Computed properties of B6N5Sb (Amm2)

This crystal was modelled from B6N5P (Amm2; itself made from BN by substitution) by replacing P by Sb.

Method
Structure relaxed by PBE+D3(BJ) in the program Quantum ESPRESSO.

Computing times, on virtual CPUs of a shared server
Method | k-points | One run
PBE+D3(BJ) (Quantum ESPRESSO) | 12×12×5 | 2 min on 4 CPUs
r2SCAN (VASP) | 12×12×5 | not given
One run is the wall time to compute the 12-atom cell from scratch, at fixed geometry with those k-points, plus any analysis of its bands, orbitals and charges, which differs between methods.

A machine-learned potential finds that this structure, once disturbed, distorts and gains at least 412 meV per atom. The density of states is a broadened average over interpolated bands, and can be 20% or more from the value at the Fermi level itself.

Structure
data_B6N5Sb
_symmetry_space_group_name_H-M 'Amm2'
_symmetry_Int_Tables_number 38
_cell_length_a 6.492
_cell_length_b 2.638
_cell_length_c 14.606
_cell_angle_alpha 90
_cell_angle_beta 90
_cell_angle_gamma 90
loop_
_atom_site_label
_atom_site_fract_x
_atom_site_fract_y
_atom_site_fract_z
B1 0.5 0 0.9996
B2 0 0 0.9975
B3 0.5 0 0.6656
B4 0 0 0.631
B5 0.5 0 0.3329
B6 0 0 0.3662
N1 0 0 0.5384
N2 0.5 0 0.111
N3 0.5 0 0.7787
N4 0 0 0.9028
N5 0.5 0 0.4454
Sb1 0 0 0.2308

Properties
Formation energy (eV/atom): PBE+D3(BJ) gives −0.287
Volume per atom (Å³): PBE+D3(BJ) gives 10.42
Density of states within 0.4 eV of E_F (states/eV per atom): PBE+D3(BJ) gives 0.13

It has no band gap in PBE+D3(BJ), and the states at the Fermi level are mainly B p.